Relaxed structures: Sr2CoVO6

Hydrostatic pressure was applied to Sr2CoVO6. The atoms and the lattice relaxed at each pressure.

Sr2CoVO6 (P4/mmm), at 4 GPa, spin-polarized, relaxed in PBEsol (Quantum ESPRESSO):
{"group": "P4/mmm", "cell": {"a": 3.782, "c": 7.466}, "sites": [["Co", "1c", 0.5, 0.5, 0], ["O", "2e", 0, 0.5, 0.5], ["O", "2f", 0, 0.5, 0], ["O", "2h", 0.5, 0.5, 0.2554], ["Sr", "2g", 0, 0, 0.2382], ["V", "1d", 0.5, 0.5, 0.5]]}

Sr2CoVO6 (P4/mmm), at 8 GPa, spin-polarized, relaxed in PBEsol (Quantum ESPRESSO):
{"group": "P4/mmm", "cell": {"a": 3.762, "c": 7.401}, "sites": [["Co", "1c", 0.5, 0.5, 0], ["O", "2e", 0, 0.5, 0.5], ["O", "2f", 0, 0.5, 0], ["O", "2h", 0.5, 0.5, 0.2544], ["Sr", "2g", 0, 0, 0.2382], ["V", "1d", 0.5, 0.5, 0.5]]}

Sr2CoVO6 (P4/mmm), at 16 GPa, spin-polarized, relaxed in PBEsol (Quantum ESPRESSO):
{"group": "P4/mmm", "cell": {"a": 3.723, "c": 7.293}, "sites": [["Co", "1c", 0.5, 0.5, 0], ["O", "2e", 0, 0.5, 0.5], ["O", "2f", 0, 0.5, 0], ["O", "2h", 0.5, 0.5, 0.2527], ["Sr", "2g", 0, 0, 0.2384], ["V", "1d", 0.5, 0.5, 0.5]]}
